Relaxed structures: CdZnO2

In CdZnO2, one Cd atom in 8 was replaced by Al, In or Sb. All runs used one cell of 32 atoms, in which the atoms and the lattice relaxed.

CdZnO2 (Cmmm), relaxed in r2SCAN:
{"group": "Cmmm", "cell": {"a": 7.892, "b": 8.715, "c": 3.382}, "sites": [["Cd", "4i", 0, 0.3145, 0], ["O", "4g", 0.1955, 0.5, 0], ["O", "4j", 0, 0.1624, 0.5], ["Zn", "4h", 0.1779, 0, 0.5]]}

CdZnO2 (Cmmm), relaxed in r2SCAN+SOC:
{"group": "Cmmm", "cell": {"a": 7.891, "b": 8.714, "c": 3.382}, "sites": [["Cd", "4i", 0, 0.3145, 0], ["O", "4g", 0.1955, 0.5, 0], ["O", "4j", 0, 0.1624, 0.5], ["Zn", "4h", 0.1779, 0, 0.5]]}

CdZnO2 (Cmmm), relaxed in HSE06:
{"group": "Cmmm", "cell": {"a": 7.958, "b": 8.695, "c": 3.388}, "sites": [["Cd", "4i", 0, 0.3151, 0], ["O", "4g", 0.1948, 0.5, 0], ["O", "4j", 0, 0.1636, 0.5], ["Zn", "4h", 0.1769, 0, 0.5]]}

Al substituting for Cd in CdZnO2 (Cmmm), 1 in 8, relaxed in r2SCAN:
{"group": "Imm2", "cell": {"a": 7.869, "b": 13.531, "c": 8.501}, "sites": [["Al", "2a", 0, 0, 0.3189], ["Cd", "2a", 0, 0, 0.6822], ["Cd", "2b", 0, 0.5, 0.3143], ["Cd", "2b", 0, 0.5, 0.6843], ["Cd", "4d", 0, 0.2452, 0.6886], ["Cd", "4d", 0, 0.2518, 0.3129], ["O", "4c", 0.1753, 0, 0.4597], ["O", "4c", 0.1977, 0.5, 0.5002], ["O", "4d", 0, 0.1061, 0.1943], ["O", "4d", 0, 0.1211, 0.8464], ["O", "4d", 0, 0.3742, 0.8332], ["O", "4d", 0, 0.3762, 0.1557], ["O", "8e", 0.2, 0.2514, 0.5026], ["Zn", "8e", 0.1776, 0.1229, 0.0107], ["Zn", "8e", 0.1819, 0.3755, 0.9912]]}

Al substituting for Cd in CdZnO2 (Cmmm), 1 in 8, relaxed in PBEsol:
{"group": "Imm2", "cell": {"a": 7.871, "b": 13.479, "c": 8.485}, "sites": [["Al", "2a", 0, 0, 0.319], ["Cd", "2a", 0, 0, 0.6818], ["Cd", "2b", 0, 0.5, 0.3141], ["Cd", "2b", 0, 0.5, 0.6842], ["Cd", "4d", 0, 0.2454, 0.6885], ["Cd", "4d", 0, 0.2518, 0.3132], ["O", "4c", 0.1755, 0, 0.4611], ["O", "4c", 0.1967, 0.5, 0.5002], ["O", "4d", 0, 0.1067, 0.1931], ["O", "4d", 0, 0.1212, 0.846], ["O", "4d", 0, 0.3743, 0.8337], ["O", "4d", 0, 0.376, 0.1558], ["O", "8e", 0.1987, 0.2514, 0.5026], ["Zn", "8e", 0.1779, 0.1231, 0.0102], ["Zn", "8e", 0.1823, 0.3754, 0.9915]]}

Al substituting for Cd in CdZnO2 (Cmmm), 1 in 8, relaxed in r2SCAN+SOC:
{"group": "Imm2", "cell": {"a": 7.869, "b": 13.529, "c": 8.5}, "sites": [["Al", "2a", 0, 0, 0.6811], ["Cd", "2a", 0, 0, 0.3178], ["Cd", "2b", 0, 0.5, 0.3157], ["Cd", "2b", 0, 0.5, 0.6857], ["Cd", "4d", 0, 0.2452, 0.3114], ["Cd", "4d", 0, 0.2518, 0.6871], ["O", "4c", 0.1753, 0, 0.5403], ["O", "4c", 0.1977, 0.5, 0.4998], ["O", "4d", 0, 0.1061, 0.8057], ["O", "4d", 0, 0.1211, 0.1536], ["O", "4d", 0, 0.3742, 0.1668], ["O", "4d", 0, 0.3762, 0.8443], ["O", "8e", 0.1999, 0.2514, 0.4974], ["Zn", "8e", 0.1776, 0.123, 0.9893], ["Zn", "8e", 0.1819, 0.3755, 0.0088]]}

In substituting for Cd in CdZnO2 (Cmmm), 1 in 8, relaxed in r2SCAN:
{"group": "Imm2", "cell": {"a": 7.903, "b": 13.603, "c": 8.671}, "sites": [["Cd", "2a", 0, 0, 0.3126], ["Cd", "2b", 0, 0.5, 0.3137], ["Cd", "2b", 0, 0.5, 0.6825], ["Cd", "4d", 0, 0.2492, 0.3134], ["Cd", "4d", 0, 0.2535, 0.685], ["In", "2a", 0, 0, 0.6862], ["O", "4c", 0.1893, 0, 0.5134], ["O", "4c", 0.1981, 0.5, 0.4975], ["O", "4d", 0, 0.1209, 0.8287], ["O", "4d", 0, 0.1243, 0.1597], ["O", "4d", 0, 0.3748, 0.1632], ["O", "4d", 0, 0.3769, 0.8394], ["O", "8e", 0.197, 0.2503, 0.4991], ["Zn", "8e", 0.1779, 0.374, 0.0022], ["Zn", "8e", 0.1794, 0.125, 0.9998]]}

In substituting for Cd in CdZnO2 (Cmmm), 1 in 8, relaxed in PBEsol:
{"group": "Imm2", "cell": {"a": 7.903, "b": 13.547, "c": 8.654}, "sites": [["Cd", "2a", 0, 0, 0.3126], ["Cd", "2b", 0, 0.5, 0.3138], ["Cd", "2b", 0, 0.5, 0.6828], ["Cd", "4d", 0, 0.2493, 0.3135], ["Cd", "4d", 0, 0.2535, 0.6849], ["In", "2a", 0, 0, 0.6861], ["O", "4c", 0.1889, 0, 0.5123], ["O", "4c", 0.1968, 0.5, 0.4976], ["O", "4d", 0, 0.1213, 0.8295], ["O", "4d", 0, 0.1244, 0.1597], ["O", "4d", 0, 0.3748, 0.1629], ["O", "4d", 0, 0.3768, 0.8396], ["O", "8e", 0.1958, 0.2503, 0.499], ["Zn", "8e", 0.1784, 0.3739, 0.0021], ["Zn", "8e", 0.1799, 0.125, 0.0001]]}

In substituting for Cd in CdZnO2 (Cmmm), 1 in 8, relaxed in r2SCAN+SOC:
{"group": "Imm2", "cell": {"a": 7.903, "b": 13.601, "c": 8.669}, "sites": [["Cd", "2a", 0, 0, 0.3125], ["Cd", "2b", 0, 0.5, 0.3137], ["Cd", "2b", 0, 0.5, 0.6825], ["Cd", "4d", 0, 0.2492, 0.3134], ["Cd", "4d", 0, 0.2535, 0.685], ["In", "2a", 0, 0, 0.6862], ["O", "4c", 0.1893, 0, 0.5134], ["O", "4c", 0.1981, 0.5, 0.4975], ["O", "4d", 0, 0.1209, 0.8287], ["O", "4d", 0, 0.1243, 0.1597], ["O", "4d", 0, 0.3748, 0.1632], ["O", "4d", 0, 0.3769, 0.8394], ["O", "8e", 0.197, 0.2503, 0.4991], ["Zn", "8e", 0.1779, 0.374, 0.0022], ["Zn", "8e", 0.1794, 0.125, 0.9998]]}

Sb substituting for Cd in CdZnO2 (Cmmm), 1 in 8, relaxed in r2SCAN:
32
Lattice="0.078 7.8846 0 -8.7071 -0.0852 0 4.3146 -3.8997 6.7512" pbc="T T T"
O -1.491 0.163 1.52
O -7.326 0.101 1.712
Zn 0.016 1.596 1.659
Zn -4.13 2.395 1.707
O -5.723 3.547 1.736
O -2.928 3.961 1.654
Zn -4.516 5.179 1.689
Zn 0.226 6.571 1.71
O -4.489 -1.592 3.301
Cd -1.582 4.077 3.345
O 0.179 5.468 3.305
Cd -2.742 -0.203 3.373
Cd -5.975 0.092 3.401
O -4.214 1.483 3.441
O -0.096 2.393 3.446
Cd 1.65 3.782 3.374
Zn 0.185 -1.504 5.039
O -1.408 -0.353 5.011
Zn -4.166 2.586 5.036
O -2.933 4.086 5.034
Zn -4.376 -2.389 5.087
O 1.386 0.061 5.092
Zn -0.202 1.279 5.057
O 2.901 4.147 5.227
Cd -1.689 -3.854 6.749
O 0.406 -2.674 6.749
O -4.307 -1.397 6.749
Cd -2.624 0.197 6.749
Cd 2.767 0.173 6.749
O 4.345 1.761 6.749
O -0.871 1.983 6.749
Sb 1.763 3.619 6.749

Sb substituting for Cd in CdZnO2 (Cmmm), 1 in 8, relaxed in PBEsol:
32
Lattice="0.0706 7.8708 0 -8.675 -0.0772 0 4.3022 -3.8968 6.7411" pbc="T T T"
O -1.486 0.147 1.53
O -7.301 0.104 1.71
Zn 0.01 1.592 1.655
Zn -4.124 2.39 1.698
O -5.702 3.57 1.728
O -2.916 3.951 1.651
Zn -4.486 5.185 1.692
Zn 0.204 6.555 1.711
O -4.467 -1.578 3.302
Cd -1.583 4.065 3.342
O 0.164 5.455 3.306
Cd -2.732 -0.192 3.373
Cd -5.956 0.091 3.394
O -4.209 1.481 3.43
O -0.094 2.396 3.434
Cd 1.641 3.782 3.363
Zn 0.178 -1.507 5.038
O -1.399 -0.327 5.008
Zn -0.184 1.288 5.044
Zn -4.169 2.581 5.026
O -2.928 4.078 5.026
Zn -4.362 -2.382 5.082
O 1.387 0.055 5.085
O 2.887 4.121 5.206
Cd -1.688 -3.85 6.739
O 0.384 -2.671 6.739
O -4.292 -1.388 6.739
Cd -2.614 0.197 6.739
Cd 2.758 0.171 6.739
O 4.336 1.742 6.739
O -0.806 2.013 6.739
Sb 1.733 3.584 6.739

Sb substituting for Cd in CdZnO2 (Cmmm), 1 in 8, relaxed in r2SCAN+SOC:
32
Lattice="0.0792 7.8857 0 -8.7052 -0.0866 0 4.313 -3.8996 6.7504" pbc="T T T"
O -1.49 0.163 1.52
O -7.323 0.1 1.712
Zn 0.017 1.597 1.659
Zn -4.128 2.395 1.707
O -5.721 3.547 1.735
O -2.928 3.961 1.654
Zn -4.516 5.179 1.689
Zn 0.228 6.572 1.709
O -4.488 -1.593 3.3
Cd -1.581 4.078 3.344
O 0.179 5.468 3.304
Cd -2.742 -0.205 3.372
Cd -5.974 0.092 3.401
O -4.213 1.482 3.441
O -0.096 2.393 3.445
Cd 1.65 3.781 3.374
Zn 0.185 -1.505 5.038
O -1.408 -0.353 5.01
Zn -4.164 2.585 5.036
O -2.931 4.086 5.034
Zn -4.375 -2.39 5.086
O 1.385 0.061 5.092
Zn -0.203 1.279 5.057
O 2.902 4.149 5.226
Cd -1.688 -3.855 6.748
O 0.407 -2.675 6.748
O -4.307 -1.397 6.748
Cd -2.625 0.196 6.748
Cd 2.766 0.175 6.748
O 4.343 1.762 6.748
O -0.873 1.983 6.748
Sb 1.764 3.619 6.748
